Relaxed structures: Li2SrSiO4

In Li2SrSiO4, a fraction x of the Li atoms was replaced by Na. Every composition used one cell of 8 atoms with 2 of these sites, and the atoms and the lattice relaxed.

Li2SrSiO4 (I-42m), relaxed in optB88-vdW (VASP):
{"group": "I-42m", "cell": {"a": 5.183, "c": 6.709}, "sites": [["Li", "4d", 0, 0.5, 0.25], ["O", "8i", 0.1842, 0.1842, 0.3567], ["Si", "2b", 0, 0, 0.5], ["Sr", "2a", 0, 0, 0]]}

Li2SrSiO4 (I-42m), relaxed in MS2 (VASP):
{"group": "I-42m", "cell": {"a": 5.159, "c": 6.671}, "sites": [["Li", "4d", 0, 0.5, 0.25], ["O", "8i", 0.1836, 0.1836, 0.3568], ["Si", "2b", 0, 0, 0.5], ["Sr", "2a", 0, 0, 0]]}

Li2SrSiO4 (I-42m), relaxed in OFR2 (VASP):
{"group": "I-42m", "cell": {"a": 5.161, "c": 6.641}, "sites": [["Li", "4d", 0, 0.5, 0.25], ["O", "8i", 0.1847, 0.1847, 0.3555], ["Si", "2b", 0, 0, 0.5], ["Sr", "2a", 0, 0, 0]]}

Li2SrSiO4 (I-42m), relaxed in HISS (our DFT code):
{"group": "I-42m", "cell": {"a": 5.143, "c": 6.645}, "sites": [["Li", "4d", 0, 0.5, 0.25], ["O", "8i", 0.1828, 0.1828, 0.3578], ["Si", "2b", 0, 0, 0.5], ["Sr", "2a", 0, 0, 0]]}

Li2SrSiO4 (I-42m), relaxed in LDA (SIESTA):
{"group": "I-42m", "cell": {"a": 5.113, "c": 6.526}, "sites": [["Li", "4d", 0, 0.5, 0.25], ["O", "8i", 0.1854, 0.1854, 0.3536], ["Si", "2b", 0, 0, 0.5], ["Sr", "2a", 0, 0, 0]]}

NaLiSrSiO4 (I-4), relaxed in PBEsol (our DFT code):
{"group": "I-4", "cell": {"a": 5.347, "c": 6.635}, "sites": [["Li", "2d", 0, 0.5, 0.75], ["Na", "2c", 0, 0.5, 0.25], ["O", "8g", 0.1583, 0.7987, 0.6393], ["Si", "2b", 0, 0, 0.5], ["Sr", "2a", 0, 0, 0]]}

NaLiSrSiO4 (I-4), relaxed in optB88-vdW (VASP):
{"group": "I-4", "cell": {"a": 5.365, "c": 6.719}, "sites": [["Li", "2d", 0, 0.5, 0.75], ["Na", "2c", 0, 0.5, 0.25], ["O", "8g", 0.1582, 0.7985, 0.6381], ["Si", "2b", 0, 0, 0.5], ["Sr", "2a", 0, 0, 0]]}

NaLiSrSiO4 (I-4), relaxed in MS2 (VASP):
{"group": "I-4", "cell": {"a": 5.338, "c": 6.689}, "sites": [["Li", "2d", 0, 0.5, 0.75], ["Na", "2c", 0, 0.5, 0.25], ["O", "8g", 0.1573, 0.7991, 0.6381], ["Si", "2b", 0, 0, 0.5], ["Sr", "2a", 0, 0, 0]]}

NaLiSrSiO4 (I-4), relaxed in OFR2 (VASP):
{"group": "I-4", "cell": {"a": 5.352, "c": 6.62}, "sites": [["Li", "2d", 0, 0.5, 0.75], ["Na", "2c", 0, 0.5, 0.25], ["O", "8g", 0.1586, 0.7984, 0.6399], ["Si", "2b", 0, 0, 0.5], ["Sr", "2a", 0, 0, 0]]}

NaLiSrSiO4 (I-4), relaxed in HISS (our DFT code):
{"group": "I-4", "cell": {"a": 5.327, "c": 6.66}, "sites": [["Li", "2d", 0, 0.5, 0.75], ["Na", "2c", 0, 0.5, 0.25], ["O", "8g", 0.1566, 0.8006, 0.6375], ["Si", "2b", 0, 0, 0.5], ["Sr", "2a", 0, 0, 0]]}

NaLiSrSiO4 (I-4), relaxed in LDA (SIESTA):
{"group": "I-4", "cell": {"a": 5.292, "c": 6.523}, "sites": [["Li", "2d", 0, 0.5, 0.75], ["Na", "2c", 0, 0.5, 0.25], ["O", "8g", 0.1592, 0.7975, 0.6414], ["Si", "2b", 0, 0, 0.5], ["Sr", "2a", 0, 0, 0]]}

Na2SrSiO4 (I-42m), relaxed in optB88-vdW (VASP):
{"group": "I-42m", "cell": {"a": 5.666, "c": 6.585}, "sites": [["Na", "4d", 0, 0.5, 0.25], ["O", "8i", 0.1713, 0.1713, 0.3581], ["Si", "2b", 0, 0, 0.5], ["Sr", "2a", 0, 0, 0]]}

Na2SrSiO4 (I-42m), relaxed in OFR2 (VASP):
{"group": "I-42m", "cell": {"a": 5.659, "c": 6.491}, "sites": [["Na", "4d", 0, 0.5, 0.25], ["O", "8i", 0.171, 0.171, 0.3558], ["Si", "2b", 0, 0, 0.5], ["Sr", "2a", 0, 0, 0]]}

Na2SrSiO4 (I-42m), relaxed in HISS (our DFT code):
{"group": "I-42m", "cell": {"a": 5.646, "c": 6.5}, "sites": [["Na", "4d", 0, 0.5, 0.25], ["O", "8i", 0.1684, 0.1684, 0.3573], ["Si", "2b", 0, 0, 0.5], ["Sr", "2a", 0, 0, 0]]}

Na2SrSiO4 (I-42m), relaxed in LDA (SIESTA):
{"group": "I-42m", "cell": {"a": 5.584, "c": 6.421}, "sites": [["Na", "4d", 0, 0.5, 0.25], ["O", "8i", 0.1726, 0.1726, 0.3556], ["Si", "2b", 0, 0, 0.5], ["Sr", "2a", 0, 0, 0]]}
